Relaxed structures: CaAl2O4

In CaAl2O4, one Ca atom in 4 was replaced by K or Re. All runs used one cell of 28 atoms, in which the atoms and the lattice relaxed.

K substituting for Ca in CaAl2O4 (P21/m), 1 in 4, spin-polarized, relaxed in r2SCAN (VASP):
28
Lattice="-5.5871 3.7526 0.0061 5.5871 3.7526 -0.0061 1.3889 -3.7526 -7.0828" pbc="T T T"
O -0.69 -0.938 -6.57
O 2.098 -0.938 -6.607
O 4.848 -0.938 -6.614
O 2.084 2.814 -6.565
Al -3.483 0.938 -6.259
Al 2.104 0.938 -6.265
Al -0.721 0.939 -6.182
Al 4.866 0.938 -6.188
O -2.113 0.829 -4.972
O 0.699 1.047 -4.996
O 3.474 1.048 -4.978
O 0.699 4.582 -4.996
Ca 2.086 2.814 -4.052
K 2.081 -0.938 -4.015
Ca -0.699 0.936 -3.037
Ca -0.699 4.693 -3.037
O 3.522 2.814 -2.15
O -1.999 2.814 -2.055
O 0.669 2.814 -2.142
O 0.605 -0.938 -2.035
Al -3.476 2.814 -0.917
Al 2.101 2.814 -0.933
Al -0.682 2.814 -0.791
Al 4.855 2.814 -0.786
O -0.696 0.938 -0.507
O -3.491 4.683 -0.498
O -0.696 4.691 -0.507
O 2.096 4.699 -0.504

K substituting for Ca in CaAl2O4 (P21/m), 1 in 4, spin-polarized, relaxed in PBEsol (VASP):
28
Lattice="-5.587 3.7632 0.0058 5.587 3.7632 -0.0058 1.3886 -3.7632 -7.0648" pbc="T T T"
O 2.099 -0.941 -6.586
O 4.845 -0.941 -6.59
O -0.689 -0.941 -6.55
O 2.086 2.822 -6.542
Al -3.483 0.94 -6.234
Al -0.722 0.939 -6.157
Al 2.104 0.942 -6.239
Al 4.865 0.942 -6.163
O 0.7 1.053 -4.966
O 0.7 4.592 -4.966
O -2.114 0.828 -4.94
O 3.473 1.054 -4.945
K 2.08 -0.941 -4.009
Ca 2.087 2.822 -4.043
Ca -0.7 0.939 -3.031
Ca -0.7 4.706 -3.031
O 0.667 2.822 -2.154
O 3.524 2.822 -2.162
O -1.996 2.822 -2.07
O 0.602 -0.941 -2.047
Al -3.475 2.822 -0.924
Al 2.101 2.822 -0.939
Al -0.683 2.822 -0.796
Al 4.855 2.822 -0.79
O -0.696 0.94 -0.512
O -3.49 4.697 -0.503
O -0.696 4.705 -0.512
O 2.097 4.711 -0.509
